Relaxed structures: Ga5P2As3

In Ga5P2As3, every Ga atom was replaced by Al or In. Each began in the structure of Ga5P2As3, and the atoms and the lattice relaxed within its symmetry.

Ga5P2As3 (Imm2), relaxed in WC (SIESTA):
{"group": "Imm2", "cell": {"a": 3.971, "b": 19.835, "c": 5.607}, "sites": [["As", "2b", 0, 0.5, 0.7504], ["As", "4d", 0, 0.2999, 0.7504], ["Ga", "2a", 0, 0, 0.9925], ["Ga", "4d", 0, 0.1962, 0.9936], ["Ga", "4d", 0, 0.3999, 0.0103], ["P", "4d", 0, 0.0985, 0.7492]]}

Al5P2As3 (Imm2), relaxed in r2SCAN (VASP):
{"group": "Imm2", "cell": {"a": 3.957, "b": 19.773, "c": 5.591}, "sites": [["Al", "2a", 0, 0, 0.9932], ["Al", "4d", 0, 0.1968, 0.9939], ["Al", "4d", 0, 0.4, 0.0096], ["As", "2b", 0, 0.5, 0.7506], ["As", "4d", 0, 0.3001, 0.7503], ["P", "4d", 0, 0.0987, 0.7494]]}

Al5P2As3 (Imm2), relaxed in WC (SIESTA):
{"group": "Imm2", "cell": {"a": 3.979, "b": 19.88, "c": 5.62}, "sites": [["Al", "2a", 0, 0, 0.007], ["Al", "4d", 0, 0.1965, 0.0064], ["Al", "4d", 0, 0.3999, 0.99], ["As", "2b", 0, 0.5, 0.2493], ["As", "4d", 0, 0.3, 0.2496], ["P", "4d", 0, 0.0985, 0.2509]]}

In5P2As3 (Imm2), relaxed in WC (SIESTA):
{"group": "Imm2", "cell": {"a": 4.274, "b": 21.36, "c": 6.038}, "sites": [["As", "2b", 0, 0.5, 0.2491], ["As", "4d", 0, 0.2998, 0.2493], ["In", "2a", 0, 0, 0.006], ["In", "4d", 0, 0.1966, 0.0057], ["In", "4d", 0, 0.3998, 0.9912], ["P", "4d", 0, 0.0985, 0.2512]]}

Al5P2As3 (Imm2), held on the lattice of Ga5P2As3, relaxed in WC (SIESTA):
{"group": "Imm2", "cell": {"a": 3.971, "b": 19.834, "c": 5.607}, "sites": [["Al", "2a", 0, 0, 0.0069], ["Al", "4d", 0, 0.1965, 0.0064], ["Al", "4d", 0, 0.3999, 0.9899], ["As", "2b", 0, 0.5, 0.2493], ["As", "4d", 0, 0.3, 0.2496], ["P", "4d", 0, 0.0985, 0.251]]}
